Pd2CuAgSn8 (I4/mmm)

This crystal was modelled from PdAgSn4 (P4/mmm) by replacing 50% of the Ag by Cu in an ordered pattern.

Structure relaxed by r2SCAN in our DFT code. Relaxed separately: the hybrid HSE06 (our DFT code), PBEsol (our DFT code) and the machine-learned potential MACE-MPA-0.

Computing times, on virtual CPUs of a shared AMD EPYC server
Method | k-points | One run
r2SCAN (our DFT code) | 6×6×6 | 1.8 min on 1 CPU
PBEsol (our DFT code) | 6×6×6 | 80 s on 1 CPU
OFR2 (VASP) | 6×6×6 | not given
revTPSS (VASP) | 6×6×6 | not given
HSE06 (our DFT code) | 6×6×6 | 60 s on 16 CPUs
MACE-MPA-0 | n/a | under 1 s on 1 CPU
One run is the wall time to compute the 12-atom cell from scratch, at fixed geometry with those k-points, plus any analysis of its bands, orbitals and charges, which differs between methods.

HSE06 tends to make a metal's bands too wide and its moments too large, so a GGA is often nearer to measurement. The density of states is a broadened average over interpolated bands, and can be 20% or more from the value at the Fermi level itself.

The crystal is tetragonal (I4/mmm). Its primitive cell in POSCAR format:
Pd2CuAgSn8
1.0
-4.6259 4.6259 0
-4.6259 -4.6259 0
4.6259 0 6.512
Pd Cu Ag Sn
2 1 1 8
Direct
0 0 0
0.5 0.5 0
0.25 0.75 0.5
0.75 0.25 0.5
0.3663 0.8663 0.2473
0.881 0.381 0.2473
0.619 0.119 0.7527
0.1337 0.6337 0.7527
0.881 0.8663 0.2473
0.3663 0.381 0.2473
0.1337 0.119 0.7527
0.619 0.6337 0.7527

Formation energy (eV/atom): r2SCAN gives −0.112, HSE06 gives −0.179, PBEsol gives −0.214, MACE-MPA-0 gives −0.182
Volume per atom (Å³): r2SCAN gives 23.22, HSE06 gives 23.29, PBEsol gives 22.77, MACE-MPA-0 gives 24.33
Bulk modulus (GPa): HSE06 gives 75, PBEsol gives 81, MACE-MPA-0 gives 67
Density of states within 0.4 eV of E_F (states/eV per atom): r2SCAN gives 0.39, HSE06 gives 0.35, PBEsol gives 0.42

It has no band gap in r2SCAN. It has none in HSE06 either.

At 0 K, r2SCAN finds no imaginary vibration at the zone centre.